Relaxed structures: WMoS2Se2

One point defect at a time was put into WMoS2Se2: S vacancy (next to 1 Mo and 2 W); Mo-on-Se antisite (next to 2 Mo and 1 W). The perfect cell has 24 atoms. Its lattice was held, and the atoms relaxed.

WMoS2Se2 (Pmm2), relaxed in r2SCAN+rVV10:
{"group": "Pmm2", "cell": {"a": 3.235, "b": 12.794, "c": 5.604}, "sites": [["Mo", "1b", 0, 0.5, 0.3319], ["Mo", "1c", 0.5, 0, 0.1677], ["S", "2g", 0, 0.3799, 0.6675], ["S", "2h", 0.5, 0.3796, 0.1656], ["Se", "2g", 0, 0.1318, 0.3333], ["Se", "2h", 0.5, 0.1316, 0.8336], ["W", "1a", 0, 0, 0.6657], ["W", "1d", 0.5, 0.5, 0.8347]]}

WMoS2Se2 (Pmm2), relaxed in rVV10:
{"group": "Pmm2", "cell": {"a": 3.282, "b": 12.807, "c": 5.685}, "sites": [["Mo", "1a", 0, 0, 0.1678], ["Mo", "1d", 0.5, 0.5, 0.3319], ["S", "2g", 0, 0.3782, 0.1657], ["S", "2h", 0.5, 0.3784, 0.6674], ["Se", "2g", 0, 0.134, 0.8337], ["Se", "2h", 0.5, 0.1342, 0.3332], ["W", "1b", 0, 0.5, 0.8347], ["W", "1c", 0.5, 0, 0.6656]]}

A neutral S vacancy (next to 1 Mo and 2 W) in WMoS2Se2 (Pmm2), 24-atom cell, relaxed in r2SCAN+rVV10:
23
Lattice="-6.4702 0 0 3.2351 0 5.6044 0 12.7944 0" pbc="T T T"
Se -4.855 1.695 0.936
Se -1.615 1.695 0.936
W -4.878 6.392 0.931
W -1.592 6.392 0.931
Se -4.852 11.121 0.934
Se -1.618 11.121 0.934
S -3.235 7.924 1.831
W -3.235 0.012 1.875
W 0 0.009 1.875
S -3.235 4.866 1.87
S 0 7.902 1.866
Se -3.235 1.698 3.738
Se 0 1.699 3.735
Mo -3.235 6.393 3.746
Mo 0 6.372 3.716
Se -3.235 11.12 3.738
Se 0 11.119 3.739
Mo -1.617 0.013 4.666
Mo 1.617 0.013 4.666
S -1.638 4.851 4.678
S 1.638 4.851 4.678
S -1.586 7.92 4.686
S 1.586 7.92 4.686

A neutral S vacancy (next to 1 Mo and 2 W) in WMoS2Se2 (Pmm2), 24-atom cell, relaxed in rVV10:
23
Lattice="-6.5638 0 0 3.2819 0 5.6854 0 12.8068 0" pbc="T T T"
Se -4.925 1.73 0.948
Se -1.638 1.73 0.948
W -4.95 6.394 0.945
W -1.614 6.394 0.945
Se -4.923 11.103 0.946
Se -1.641 11.103 0.946
W -3.282 0.014 1.901
W 0 0.011 1.902
S -3.282 4.849 1.897
S -3.282 7.948 1.86
S 0 7.925 1.894
Se -3.282 1.731 3.792
Se 0 1.733 3.789
Mo -3.282 6.394 3.801
Mo 0 6.375 3.77
Se -3.282 11.103 3.793
Se 0 11.101 3.793
Mo -1.64 0.015 4.733
Mo 1.64 0.015 4.733
S -1.661 4.834 4.746
S 1.661 4.834 4.746
S -1.611 7.944 4.753
S 1.611 7.944 4.753

A neutral Mo-on-Se antisite (next to 2 Mo and 1 W) in WMoS2Se2 (Pmm2), 24-atom cell, spin-polarized, relaxed in r2SCAN+rVV10:
24
Lattice="-6.4702 0 0 3.2351 0 5.6044 0 12.7944 0" pbc="T T T"
Se -4.849 1.653 0.938
Se -1.621 1.653 0.938
W -4.849 6.452 0.925
W -1.621 6.452 0.925
Se -4.835 11.069 0.954
Se -1.635 11.069 0.954
S -3.235 4.91 1.859
S 0 4.907 1.852
S -3.235 7.988 1.858
S 0 7.984 1.876
W -3.235 12.77 1.881
W 0 12.775 1.932
Se -3.235 1.656 3.742
Se 0 1.694 3.746
Mo 0 6.43 3.739
Mo -3.235 6.455 3.736
Mo 0 10.816 3.716
Se -3.235 11.057 3.72
Mo -1.578 12.77 4.644
Mo 1.578 12.77 4.644
S -1.624 4.905 4.675
S 1.624 4.905 4.675
S -1.602 7.99 4.663
S 1.602 7.99 4.663

A neutral Mo-on-Se antisite (next to 2 Mo and 1 W) in WMoS2Se2 (Pmm2), 24-atom cell, spin-polarized, relaxed in rVV10:
24
Lattice="-6.5638 0 0 3.2819 0 5.6854 0 12.8068 0" pbc="T T T"
W -4.918 6.446 0.937
W -1.645 6.446 0.937
Se -4.92 1.694 0.952
Se -1.644 1.694 0.952
Se -4.904 11.056 0.968
Se -1.66 11.056 0.968
S -3.282 4.884 1.884
S 0 4.881 1.877
S -3.282 8.001 1.883
S 0 7.997 1.901
W -3.282 12.794 1.91
W 0 12.792 1.971
Se -3.282 1.7 3.798
Se 0 1.746 3.8
Mo -3.282 6.449 3.785
Mo 0 6.423 3.79
Mo 0 10.842 3.786
Se -3.282 11.046 3.775
S -1.648 4.881 4.74
S 1.648 4.881 4.74
S -1.625 8.003 4.728
S 1.625 8.003 4.728
Mo -1.592 12.791 4.707
Mo 1.592 12.791 4.707
